Relaxed structures: CuInS2

In CuInS2, one Cu atom in 8 was replaced by B or Rh. All runs used one cell of 32 atoms, in which the atoms and the lattice relaxed.

B substituting for Cu in CuInS2 (I-42d), 1 in 8, relaxed in r2SCAN:
{"group": "I-4", "cell": {"a": 7.902, "c": 21.514}, "sites": [["B", "2b", 0, 0, 0.5], ["Cu", "2a", 0, 0, 0], ["Cu", "2c", 0, 0.5, 0.25], ["Cu", "2d", 0, 0.5, 0.75], ["Cu", "8g", 0.2387, 0.2478, 0.6219], ["In", "4e", 0, 0, 0.2411], ["In", "4f", 0, 0.5, 0.0057], ["In", "8g", 0.2386, 0.7507, 0.6235], ["S", "8g", 0.0129, 0.7624, 0.9378], ["S", "8g", 0.0134, 0.2753, 0.1809], ["S", "8g", 0.0139, 0.8045, 0.4452], ["S", "8g", 0.0164, 0.2583, 0.6908]]}

B substituting for Cu in CuInS2 (I-42d), 1 in 8, relaxed in PBEsol:
{"group": "I-4", "cell": {"a": 7.836, "c": 21.369}, "sites": [["B", "2b", 0, 0, 0.5], ["Cu", "2a", 0, 0, 0], ["Cu", "2c", 0, 0.5, 0.25], ["Cu", "2d", 0, 0.5, 0.75], ["Cu", "8g", 0.238, 0.2457, 0.6216], ["In", "4e", 0, 0, 0.2404], ["In", "4f", 0, 0.5, 0.0047], ["In", "8g", 0.2389, 0.75, 0.6239], ["S", "8g", 0.0151, 0.8039, 0.445], ["S", "8g", 0.0157, 0.7651, 0.9378], ["S", "8g", 0.0164, 0.279, 0.1806], ["S", "8g", 0.0187, 0.2601, 0.6909]]}

B substituting for Cu in CuInS2 (I-42d), 1 in 8, relaxed in r2SCAN+D3(BJ):
{"group": "I-4", "cell": {"a": 7.868, "c": 21.336}, "sites": [["B", "2b", 0, 0, 0.5], ["Cu", "2a", 0, 0, 0], ["Cu", "2c", 0, 0.5, 0.25], ["Cu", "2d", 0, 0.5, 0.75], ["Cu", "8g", 0.2386, 0.247, 0.6216], ["In", "4e", 0, 0, 0.2407], ["In", "4f", 0, 0.5, 0.0065], ["In", "8g", 0.2384, 0.7507, 0.6235], ["S", "8g", 0.0132, 0.7619, 0.9381], ["S", "8g", 0.0138, 0.2759, 0.1807], ["S", "8g", 0.0142, 0.8045, 0.4451], ["S", "8g", 0.0169, 0.2582, 0.6909]]}

B substituting for Cu in CuInS2 (I-42d), 1 in 8, relaxed in HSE06:
{"group": "I-4", "cell": {"a": 7.944, "c": 21.555}, "sites": [["B", "2b", 0, 0, 0.5], ["Cu", "2a", 0, 0, 0], ["Cu", "2c", 0, 0.5, 0.25], ["Cu", "2d", 0, 0.5, 0.75], ["Cu", "8g", 0.2401, 0.2499, 0.6223], ["In", "4e", 0, 0, 0.242], ["In", "4f", 0, 0.5, 0.0077], ["In", "8g", 0.2374, 0.751, 0.6224], ["S", "8g", 0.0078, 0.2697, 0.1812], ["S", "8g", 0.0093, 0.7578, 0.9381], ["S", "8g", 0.0109, 0.8062, 0.4457], ["S", "8g", 0.0124, 0.2551, 0.6908]]}

Rh substituting for Cu in CuInS2 (I-42d), 1 in 8, spin-polarized, relaxed in r2SCAN:
{"group": "I-4", "cell": {"a": 7.856, "c": 22.213}, "sites": [["Cu", "2a", 0, 0, 0], ["Cu", "2c", 0, 0.5, 0.25], ["Cu", "2d", 0, 0.5, 0.75], ["Cu", "8g", 0.2484, 0.7504, 0.8744], ["In", "4e", 0, 0, 0.2512], ["In", "4f", 0, 0.5, 0.5003], ["In", "8g", 0.2471, 0.7508, 0.1254], ["Rh", "2b", 0, 0, 0.5], ["S", "8g", 0.0128, 0.265, 0.6871], ["S", "8g", 0.0137, 0.7644, 0.9376], ["S", "8g", 0.0157, 0.2631, 0.1884], ["S", "8g", 0.0163, 0.7595, 0.4359]]}

Rh substituting for Cu in CuInS2 (I-42d), 1 in 8, spin-polarized, relaxed in PBEsol (doubtful):
{"group": "I-4", "cell": {"a": 7.78, "c": 22.092}, "sites": [["Cu", "2a", 0, 0, 0], ["Cu", "2c", 0, 0.5, 0.25], ["Cu", "2d", 0, 0.5, 0.75], ["Cu", "8g", 0.2488, 0.7493, 0.8747], ["In", "4e", 0, 0, 0.2511], ["In", "4f", 0, 0.5, 0.0009], ["In", "8g", 0.2467, 0.7494, 0.1251], ["Rh", "2b", 0, 0, 0.5], ["S", "8g", 0.0146, 0.2675, 0.687], ["S", "8g", 0.0157, 0.7661, 0.9378], ["S", "8g", 0.019, 0.2657, 0.1882], ["S", "8g", 0.0202, 0.7673, 0.4368]]}

Rh substituting for Cu in CuInS2 (I-42d), 1 in 8, spin-polarized, relaxed in r2SCAN+D3(BJ):
{"group": "I-4", "cell": {"a": 7.813, "c": 22.091}, "sites": [["Cu", "2a", 0, 0, 0], ["Cu", "2c", 0, 0.5, 0.25], ["Cu", "2d", 0, 0.5, 0.75], ["Cu", "8g", 0.2481, 0.7504, 0.8744], ["In", "4e", 0, 0, 0.2513], ["In", "4f", 0, 0.5, 0.5003], ["In", "8g", 0.2469, 0.7507, 0.1253], ["Rh", "2b", 0, 0, 0.5], ["S", "8g", 0.0129, 0.2655, 0.687], ["S", "8g", 0.014, 0.7648, 0.9376], ["S", "8g", 0.0161, 0.2633, 0.1884], ["S", "8g", 0.0168, 0.7594, 0.4358]]}

Rh substituting for Cu in CuInS2 (I-42d), 1 in 8, spin-polarized, relaxed in HSE06:
{"group": "I-4", "cell": {"a": 7.9, "c": 22.219}, "sites": [["Cu", "2a", 0, 0, 0], ["Cu", "2c", 0, 0.5, 0.25], ["Cu", "2d", 0, 0.5, 0.75], ["Cu", "8g", 0.2486, 0.7501, 0.8747], ["In", "4e", 0, 0, 0.2509], ["In", "4f", 0, 0.5, 0.5002], ["In", "8g", 0.2472, 0.7496, 0.1249], ["Rh", "2b", 0, 0, 0.5], ["S", "8g", 0.0086, 0.2606, 0.687], ["S", "8g", 0.0097, 0.7604, 0.9375], ["S", "8g", 0.0116, 0.2593, 0.1882], ["S", "8g", 0.0122, 0.757, 0.437]]}
